Crystal record: HgZn3SeTe3 (P3m1)

The starting structure is that of ZnTe (P6_3mc), with 1/4 of the Zn replaced by Hg and 1/4 of the Te replaced by Se in one ordered arrangement.

Method
Our DFT code relaxed the cell in r2SCAN, with our DFT code's soft PAW datasets, plane waves to 500 eV, Gaussian smearing of 0.1 eV. That geometry also served for PBEsol+SOC (VASP). A copy was also relaxed with the hybrid HSE06 (our DFT code) and PBEsol (our DFT code).

Computing times, on virtual CPUs of a shared AMD EPYC server
Method | k-points | One run
r2SCAN (our DFT code) | 9×9×3 | 95 s on 1 CPU
PBEsol (our DFT code) | 9×9×3 | 62 s on 1 CPU
PBEsol+SOC (VASP) | 9×9×3 | not given
MS0 (VASP) | 9×9×3 | not given
r2SCAN (our DFT code, second run) | 9×9×3 | 78 s on 1 CPU
B1WC (VASP) | 4×4×1 | not given
HSE06 (our DFT code) | 4×4×1 | 81 s on 1 CPU
One run is the wall time to compute the 8-atom cell from scratch, at fixed geometry with those k-points, plus any analysis of its bands, orbitals and charges, which differs between methods. Semilocal runs correct the energies, forces and stresses of B1WC (VASP) and HSE06 (our DFT code) for a coarse k-mesh, and a single run's time leaves them out.

The HSE06 k-mesh is coarse, which can put its gap about 0.05 eV off.

Properties
Property | Method and value
Band gap (eV) | r2SCAN gives 0.27, HSE06 gives 0.70, PBEsol gives 0.00, PBEsol+SOC gives 0.00
Formation energy (eV/atom) | r2SCAN gives −0.490, HSE06 gives −0.550, PBEsol gives −0.354
Volume per atom (Å³) | r2SCAN gives 28.71, HSE06 gives 29.05, PBEsol gives 28.04
Harmonic-mean electron mass (m_e) | HSE06 gives 0.095
Harmonic-mean hole mass (m_e) | HSE06 gives 0.24
Highest TO phonon at Γ (cm⁻¹) | r2SCAN gives 216, PBEsol gives 216

The r2SCAN gap is so narrow that the bands may be crossed or inverted. The force field Stillinger-Weber disagrees on the highest TO phonon at Γ, giving 302 cm⁻¹. Local-orbital PBEsol+D3 in the program SIESTA disagrees on the formation energy, giving −0.195 eV/atom.

Stability
At 0 K, r2SCAN finds no imaginary vibration at the zone centre.

Structure
Trigonal, P3m1 (No. 156), with a = 4.311 Å, c = 14.268 Å
Zn 1b (1/3, 2/3, 0.9897), 1c (2/3, 1/3, 0.2380), 1c (2/3, 1/3, 0.7682)
Se 1c (2/3, 1/3, 0.9408)
Te 1b (1/3, 2/3, 0.1754), 1c (2/3, 1/3, 0.4227), 1b (1/3, 2/3, 0.7053)
Hg 1b (1/3, 2/3, 0.5099)

Hg has 4 Te at 2.78 to 2.79 Å.